Relaxed structures: BaCaN4

Biaxial strain was applied to BaCaN4 in the (001) plane. Positive strain is tensile. Indices refer to the conventional cell of the ordered crystal (C2). The atoms and the rest of the lattice relaxed, so that the only stress is the imposed one.

BaCaN4 (C2), relaxed in PBEsol (our DFT code):
{"group": "C2", "cell": {"a": 6.599, "b": 4.133, "c": 6.829, "beta": 104.31}, "sites": [["Ba", "2a", 0, 0.0094, 0], ["Ca", "2b", 0, 0.5958, 0.5], ["N", "4c", 0.196, 0.1747, 0.6708], ["N", "4c", 0.2062, 0.4501, 0.2317]]}

BaCaN4 (C2), relaxed in WC (SIESTA):
{"group": "C2", "cell": {"a": 6.576, "b": 4.16, "c": 6.853, "beta": 104.58}, "sites": [["Ba", "2a", 0, 0.0038, 0], ["Ca", "2b", 0, 0.6023, 0.5], ["N", "4c", 0.195, 0.1786, 0.6697], ["N", "4c", 0.2058, 0.4458, 0.2318]]}

BaCaN4 (C2), -1% biaxial strain in the (001) plane, relaxed in r2SCAN (our DFT code):
{"group": "C2", "cell": {"a": 6.607, "b": 4.131, "c": 6.963, "beta": 103.94}, "sites": [["Ba", "2a", 0, 0.0094, 0], ["Ca", "2b", 0, 0.5972, 0.5], ["N", "4c", 0.1965, 0.1735, 0.6706], ["N", "4c", 0.2063, 0.4505, 0.2327]]}

BaCaN4 (C2), -1% biaxial strain in the (001) plane, relaxed in PBEsol (our DFT code):
{"group": "C2", "cell": {"a": 6.535, "b": 4.092, "c": 6.889, "beta": 104.08}, "sites": [["Ba", "2a", 0, 0.0076, 0], ["Ca", "2b", 0, 0.5995, 0.5], ["N", "4c", 0.1954, 0.175, 0.6708], ["N", "4c", 0.2062, 0.4488, 0.232]]}

BaCaN4 (C2), -1% biaxial strain in the (001) plane, relaxed in MS-PBEl (VASP):
{"group": "C2", "cell": {"a": 6.686, "b": 4.178, "c": 7.038, "beta": 103.68}, "sites": [["Ba", "2a", 0, 0.0149, 0], ["Ca", "2b", 0, 0.5945, 0.5], ["N", "4c", 0.1974, 0.1716, 0.6724], ["N", "4c", 0.205, 0.4511, 0.2292]]}

BaCaN4 (C2), -1% biaxial strain in the (001) plane, relaxed in HSE06 (our DFT code):
{"group": "C2", "cell": {"a": 6.595, "b": 4.191, "c": 6.937, "beta": 103.92}, "sites": [["Ba", "2a", 0, 0.0192, 0], ["Ca", "2b", 0, 0.5837, 0.5], ["N", "4c", 0.1984, 0.1706, 0.6721], ["N", "4c", 0.2045, 0.4553, 0.2306]]}

BaCaN4 (C2), -2% biaxial strain in the (001) plane, relaxed in r2SCAN (our DFT code):
{"group": "C2", "cell": {"a": 6.54, "b": 4.09, "c": 7.023, "beta": 103.71}, "sites": [["Ba", "2a", 0, 0.0077, 0], ["Ca", "2b", 0, 0.6009, 0.5], ["N", "4c", 0.1959, 0.1738, 0.6707], ["N", "4c", 0.2062, 0.4493, 0.2329]]}

BaCaN4 (C2), -2% biaxial strain in the (001) plane, relaxed in PBEsol (our DFT code):
{"group": "C2", "cell": {"a": 6.469, "b": 4.051, "c": 6.951, "beta": 103.82}, "sites": [["Ba", "2a", 0, 0.0059, 0], ["Ca", "2b", 0, 0.6032, 0.5], ["N", "4c", 0.1948, 0.1753, 0.6709], ["N", "4c", 0.206, 0.4475, 0.2322]]}

BaCaN4 (C2), -2% biaxial strain in the (001) plane, relaxed in MS-PBEl (VASP):
{"group": "C2", "cell": {"a": 6.619, "b": 4.136, "c": 7.096, "beta": 103.52}, "sites": [["Ba", "2a", 0, 0.013, 0], ["Ca", "2b", 0, 0.5983, 0.5], ["N", "4c", 0.1967, 0.172, 0.6725], ["N", "4c", 0.205, 0.4497, 0.2295]]}

BaCaN4 (C2), -2% biaxial strain in the (001) plane, relaxed in HSE06 (our DFT code):
{"group": "C2", "cell": {"a": 6.529, "b": 4.149, "c": 7.002, "beta": 103.97}, "sites": [["Ba", "2a", 0, 0.0164, 0], ["Ca", "2b", 0, 0.589, 0.5], ["N", "4c", 0.1972, 0.1711, 0.6722], ["N", "4c", 0.2051, 0.4535, 0.2311]]}

BaCaN4 (C2), -3% biaxial strain in the (001) plane, relaxed in r2SCAN (our DFT code):
{"group": "C2", "cell": {"a": 6.474, "b": 4.048, "c": 7.083, "beta": 103.48}, "sites": [["Ba", "2a", 0, 0.0058, 0], ["Ca", "2b", 0, 0.6046, 0.5], ["N", "4c", 0.1953, 0.1741, 0.6708], ["N", "4c", 0.2061, 0.448, 0.2331]]}

BaCaN4 (C2), -3% biaxial strain in the (001) plane, relaxed in PBEsol (our DFT code):
{"group": "C2", "cell": {"a": 6.403, "b": 4.009, "c": 7.014, "beta": 103.51}, "sites": [["Ba", "2a", 0, 0.0042, 0], ["Ca", "2b", 0, 0.6063, 0.5], ["N", "4c", 0.1943, 0.1756, 0.6712], ["N", "4c", 0.2057, 0.4464, 0.2323]]}

BaCaN4 (C2), -3% biaxial strain in the (001) plane, relaxed in MS-PBEl (VASP):
{"group": "C2", "cell": {"a": 6.551, "b": 4.094, "c": 7.153, "beta": 103.35}, "sites": [["Ba", "2a", 0, 0.0107, 0], ["Ca", "2b", 0, 0.6027, 0.5], ["N", "4c", 0.1959, 0.1723, 0.6726], ["N", "4c", 0.2049, 0.4483, 0.2298]]}

BaCaN4 (C2), -3% biaxial strain in the (001) plane, relaxed in HSE06 (our DFT code):
{"group": "C2", "cell": {"a": 6.462, "b": 4.107, "c": 7.064, "beta": 103.8}, "sites": [["Ba", "2a", 0, 0.0143, 0], ["Ca", "2b", 0, 0.5931, 0.5], ["N", "4c", 0.1964, 0.1715, 0.6724], ["N", "4c", 0.2052, 0.4521, 0.2313]]}

BaCaN4 (C2), -3% biaxial strain in the (001) plane, relaxed in WC (SIESTA):
{"group": "C2", "cell": {"a": 6.38, "b": 4.034, "c": 7.048, "beta": 103.71}, "sites": [["Ba", "2a", 0, 0.9986, 0], ["Ca", "2b", 0, 0.6128, 0.5], ["N", "4c", 0.1932, 0.1794, 0.6702], ["N", "4c", 0.2052, 0.4422, 0.2323]]}

BaCaN4 (C2), -3% biaxial strain in the (001) plane, other dimensions held, relaxed in r2SCAN (our DFT code):
{"group": "C2", "cell": {"a": 6.474, "b": 4.048, "c": 6.891, "beta": 103.85}, "sites": [["Ba", "2a", 0, 0.0016, 0], ["Ca", "2b", 0, 0.6095, 0.5], ["N", "4c", 0.1945, 0.1756, 0.6699], ["N", "4c", 0.2068, 0.4462, 0.2344]]}

BaCaN4 (C2), -3% biaxial strain in the (001) plane, other dimensions held, relaxed in PBEsol (our DFT code):
{"group": "C2", "cell": {"a": 6.403, "b": 4.009, "c": 6.815, "beta": 103.9}, "sites": [["Ba", "2a", 0, 0.9998, 0], ["Ca", "2b", 0, 0.6115, 0.5], ["N", "4c", 0.1935, 0.1772, 0.6702], ["N", "4c", 0.2066, 0.4445, 0.2338]]}

BaCaN4 (C2), -3% biaxial strain in the (001) plane, other dimensions held, relaxed in MS-PBEl (VASP):
{"group": "C2", "cell": {"a": 6.551, "b": 4.094, "c": 6.965, "beta": 103.67}, "sites": [["Ba", "2a", 0, 0.0065, 0], ["Ca", "2b", 0, 0.6069, 0.5], ["N", "4c", 0.1953, 0.174, 0.6719], ["N", "4c", 0.2056, 0.4466, 0.2307]]}

BaCaN4 (C2), -3% biaxial strain in the (001) plane, other dimensions held, relaxed in HSE06 (our DFT code):
{"group": "C2", "cell": {"a": 6.462, "b": 4.107, "c": 6.86, "beta": 103.32}, "sites": [["Ba", "2a", 0, 0.0123, 0], ["Ca", "2b", 0, 0.5963, 0.5], ["N", "4c", 0.1959, 0.1721, 0.6714], ["N", "4c", 0.2055, 0.4509, 0.2325]]}
